Magnetic moments of MnReO5 (Pnma)

The starting structure is that of TaVO5 (Pnma), with V replaced by Mn, and Ta replaced by Re.

Method
VASP relaxed the atoms and the lattice in PBE+U, with PBE PAW potentials (O, Mn_pv, Re), a 520 eV cutoff, Gaussian smearing of 0.05 eV, U = 3.9 eV on Mn d and 2×4×3 k-points along the computed cell's own vectors. r2SCAN was run once at that geometry, with no U, from the same starting spins. The spins are collinear and spin–orbit coupling is left out, so no moment has an orbital part. An atom's moment is the part within a sphere round it, so the atoms' moments needn't add up to the cell's. In a test, such moments on V to Ni lay typically 0.2 to 0.4 μB from measured ordered moments. In a test, a search of spin orders like the one below ended with antiparallel spins for three in four known antiferromagnets, and with parallel ones for seven in eight ferromagnets.

Computing times, on virtual CPUs of a shared server
Method | k-points | Work | Runs | Total CPU time
PBE+U (VASP) | 2×4×3 | 1 cell of 28 atoms, relaxed | 9 | 9.8 h
r2SCAN (VASP) | 2×4×3 | 1 cell of 28 atoms, fixed geometry | 1 | 2 h
A total includes any relaxation, mostly from another method's geometry, and further runs for band edges, spin states, other properties or references, whose cells and meshes can differ.

A machine-learned potential finds that the relaxed structure, once disturbed, distorts and gains about 86 meV per atom or more. In a metal, r2SCAN tends to overstate moments. The PBE+U formation energy is against the pure elements, each relaxed by the same method but with no U on Mn. It includes the fitted corrections of Wang et al. (2021) that the Materials Project uses: −0.687 eV for each O and −1.668 eV for each Mn. In a test on known compounds, such values lay typically 0.05 eV per atom from measured enthalpies, and over 0.18 in one case of ten. It doesn't show whether the crystal is stable against other compounds.

Results
Net spin moment of the 28-atom cell: PBE+U gives 0.00 μB, r2SCAN gives 0.00 μB
Formation energy: PBE+U gives −1.823 eV/atom
Volume: PBE+U gives 16.61 Å³ per atom

In PBE+U the state given has antiparallel spins that cancel, and no gap or one of under 0.1 eV. Its spins started with sizes of 5 μB on Mn. The crystal was first relaxed from a start with parallel spins, and two other patterns of signs were then tried at that geometry. The lower lay 8 meV per atom of Mn below the first state, so it was relaxed in its turn and is the one given. The first had parallel spins, with a net moment of 16.00 μB for this cell. So small a difference leaves the true order open. The relaxation kept the symmetry of the atoms and their starting spins. Any distortions of under 0.02 Å were then averaged out.

Structure
The crystal is orthorhombic (Pnma). Its 28-atom cell in fractional coordinates:
a, b, c = 12.003, 5.519, 7.021 Å; α, β, γ = 90°, 90°, 90°
O 0.904 0.25 0.236
O 0.096 0.75 0.764
O 0.596 0.75 0.736
O 0.4039 0.25 0.264
O 0.6896 0.25 0.0344
O 0.3104 0.75 0.9656
O 0.8104 0.75 0.5344
O 0.1896 0.25 0.4656
O 0 0 0.5
O 0 0.5 0.5
O 0.5 0 0
O 0.5 0.5 0
O 0.0984 0.0152 0.1629
O 0.9016 0.5152 0.8371
O 0.4016 0.9848 0.6629
O 0.5984 0.4848 0.3371
O 0.9016 0.9848 0.8371
O 0.0984 0.4848 0.1629
O 0.5984 0.0152 0.3371
O 0.4016 0.5152 0.6629
Mn 0.8492 0.25 0.9946
Mn 0.1508 0.75 0.0054
Mn 0.6508 0.75 0.4946
Mn 0.3492 0.25 0.5054
Re 0.5586 0.25 0.1677
Re 0.4414 0.75 0.8323
Re 0.9414 0.75 0.6677
Re 0.0586 0.25 0.3323

Spin moments in μB, in the same order of atoms:
PBE+U: −0.22 −0.22 0.22 0.22 −0.06 −0.06 0.06 0.06 −0.06 −0.06 0.06 0.06 −0.02 −0.02 0.02 0.02 −0.02 −0.02 0.02 0.02 3.96 3.96 −3.96 −3.96 −0.11 −0.11 0.11 0.11
r2SCAN: −0.16 −0.16 0.16 0.16 −0.06 −0.06 0.06 0.06 −0.06 −0.06 0.06 0.06 0.00 0.00 0.00 0.00 0.00 0.00 0.00 0.00 3.68 3.68 −3.68 −3.68 −0.14 −0.14 0.14 0.14